Trigonal Pt2TlO3 from first principles

This crystal was derived from Pt2TlS3 (P-3m1) by replacing S by O.

The geometry is from PBE (VASP, 520 eV cutoff) under symmetry constraints. Single-point runs followed with the hybrid HSE06@PBE (GPAW) and LAK (VASP). Values from the machine-learned potential MACE-MPA-0 follow a separate relaxation.

Computing times, on virtual CPUs of a shared server
Method | k-points | One run
PBE (VASP) | 5×5×5 | not given
LAK (VASP) | 5×5×5 | not given
HSE06@PBE (GPAW) | 3×3×3 | 5.1 min on 6 CPUs
MACE-MPA-0 | n/a | under 1 s on 1 CPU
One run is the wall time to compute the 12-atom cell from scratch, at fixed geometry with those k-points, plus any analysis of its bands, orbitals and charges, which differs between methods.

Spin-orbit coupling is left out of the properties listed below, though the crystal holds Pt and Tl.

{"space_group": "P-3m1 (No. 164)", "abc_angstrom": [6.392, 6.392, 5.861], "angles": [90, 90, 120], "sites": [["O", "6i", 0.337, 0.1685, 0.1567], ["Pt", "1a", 0, 0, 0], ["Pt", "3e", 0, 0.5, 0], ["Tl", "2d", 0.3333, 0.6667, 0.43]]}

Property | Method and value
Band gap (eV) | PBE gives 0.94, HSE06@PBE gives 2.19, LAK gives 1.30
Formation energy (eV/atom) | PBE gives −0.506, MACE-MPA-0 gives −0.590
Volume per atom (Å³) | PBE gives 17.28, MACE-MPA-0 gives 16.97
Bulk modulus (GPa) | MACE-MPA-0 gives 47
Harmonic-mean electron mass (m_e) | PBE gives 1.508

In PBE the gap is indirect; the valence edge is mainly Pt d. In Quantum ESPRESSO, PBE gives a harmonic-mean electron mass of 1.057 m_e.

At 0 K, MACE-MPA-0 finds no imaginary vibration at the zone centre.